Relaxed structures: InFeO3

The amount of Cd in InFeO3 was varied, by putting it in place of one Fe atom in cells of 40 and 20 atoms. In each cell the atoms and the lattice relaxed.

Cd substituting for Fe in InFeO3 (R3c), 12.5% Cd, spin-polarized, not the ground state, relaxed in r2SCAN (VASP):
{"group": "R3", "cell": {"a": 10.661, "c": 14.216}, "sites": [["Cd", "3a", 0, 0, 0.6385], ["Fe", "3a", 0, 0, 0.1434], ["Fe", "9b", 0.0004, 0.4987, 0.643], ["Fe", "9b", 0.0035, 0.4982, 0.1436], ["In", "3a", 0, 0, 0.36], ["In", "3a", 0, 0, 0.8572], ["In", "9b", 0.0043, 0.503, 0.8592], ["In", "9b", 0.1661, 0.8306, 0.6927], ["O", "9b", 0.0202, 0.6726, 0.5858], ["O", "9b", 0.0229, 0.3463, 0.0791], ["O", "9b", 0.0234, 0.8493, 0.0837], ["O", "9b", 0.031, 0.1994, 0.575], ["O", "9b", 0.1528, 0.6757, 0.0845], ["O", "9b", 0.1533, 0.4828, 0.5832], ["O", "9b", 0.1577, 0.0166, 0.2496], ["O", "9b", 0.1683, 0.1506, 0.7542]]}

Cd substituting for Fe in InFeO3 (R3c), 25% Cd, spin-polarized, not the ground state, relaxed in r2SCAN (VASP) (doubtful: the run may have ended in a false, metastable or unconverged electronic or spin state):
20
Lattice="-3.7105 -2.7657 -2.6719 -3.7105 -2.7657 2.6719 -4.426 8.5192 2.6719" pbc="T T T"
O -4.456 -1.892 -0.691
Fe -6.541 -1.55 0
Fe -2.704 -1.535 0
In -5.058 1.623 0
Fe -6.844 4.02 0
O -8.289 -1.845 0.734
O -8.648 3.908 0.669
O -3.19 1.956 0.938
O -5.882 -0.051 1
O -6.364 5.61 0.976
O -6.084 3.047 1.453
O -5.741 -2.85 1.616
O -2.99 -0.799 1.747
O -8.819 1.008 1.921
O -3.416 5.035 1.969
In -4.893 -1.179 2.672
Cd -6.786 1.36 2.672
In -9.131 4.507 2.672
In -5.343 4.587 2.672
O -7.292 4.918 3.699

Cd substituting for Fe in InFeO3 (R3c), 25% Cd, spin-polarized, not the ground state, relaxed in PBEsol (VASP):
20
Lattice="-3.7095 -2.765 -2.6712 -3.7095 -2.765 2.6712 -4.3966 8.4791 2.6712" pbc="T T T"
O -4.446 -1.897 -0.687
Fe -6.543 -1.544 0
Fe -2.7 -1.539 0
In -5.041 1.602 0
Fe -6.821 3.99 0
O -8.279 -1.861 0.728
O -8.612 3.886 0.659
O -3.173 1.945 0.938
O -5.872 -0.066 1.006
O -6.352 5.57 0.968
O -6.062 3.02 1.45
O -5.737 -2.86 1.617
O -2.981 -0.806 1.741
O -8.8 0.98 1.921
O -3.394 5.009 1.971
In -4.875 -1.201 2.671
Cd -6.776 1.35 2.671
In -9.099 4.466 2.671
In -5.323 4.561 2.671
O -7.268 4.888 3.715
